Y2NClI2 (P-4m2)

This crystal was built from La2NClI2 (P-4m2; itself made from LaOF by substitution) by replacing La by Y.

How was it computed?
We optimised the atoms and lattice with plane-wave PBEsol in our DFT code, keeping the symmetry. We then ran the hybrid HSE06@PBE (GPAW) and the hybrid HSE06 (our DFT code) on the result. For comparison we relaxed it with the machine-learned potential SevenNet-l3i5.

Computing times, on virtual CPUs of a shared Intel Xeon (Granite Rapids) server
Method | k-points | One run
PBEsol (our DFT code) | 8×8×6 | 80 s on 1 CPU
HSE06@PBE (GPAW) | 5×5×3 | not given
HSE06 (our DFT code) | 5×5×3 | 3.6 min on 1 CPU
SevenNet-l3i5 | n/a | under 1 s on 1 CPU
One run is the wall time to compute the 6-atom cell from scratch, at fixed geometry with those k-points, plus any analysis of its bands, orbitals and charges, which differs between methods.

A machine-learned potential finds that this structure, once disturbed, distorts and gains at least 567 meV per atom. Spin-orbit coupling is left out of the properties listed below, though the crystal holds I. The formation energy's elemental references include the I2 molecule. In PBEsol, the valence edge lies off the points of symmetry and was only roughly located, which at times puts the hole mass 10% or more off.

Where are the atoms?
{"space_group": "P-4m2 (No. 115)", "abc_angstrom": [4.757, 4.757, 6.694], "angles": [90, 90, 90], "sites": [["N", "1c", 0.5, 0.5, 0.5], ["Cl", "1d", 0, 0, 0.5], ["I", "1b", 0.5, 0.5, 0], ["I", "1a", 0, 0, 0], ["Y", "2g", 0, 0.5, 0.3341]]}

Y has 2 Cl at 2.62, 4 I at 3.26 and 2 N at 2.62 Å.

What does the calculation predict?
Band gap (eV): PBEsol gives 0.52, HSE06@PBE gives 1.59, HSE06 gives 1.37
Formation energy (eV/atom): PBEsol gives −1.177, SevenNet-l3i5 gives −1.134
Volume per atom (Å³): PBEsol gives 25.24, SevenNet-l3i5 gives 26.19
Harmonic-mean electron mass (m_e): PBEsol gives 0.424
Harmonic-mean hole mass (m_e): PBEsol gives 0.41

In PBEsol the gap is indirect; the valence edge is mainly I p and N p; the conduction edge is mainly Y d.

What is known of its stability?
At 0 K, SevenNet-l3i5 finds it unstable, with imaginary vibration at the zone centre (down to 211i cm⁻¹).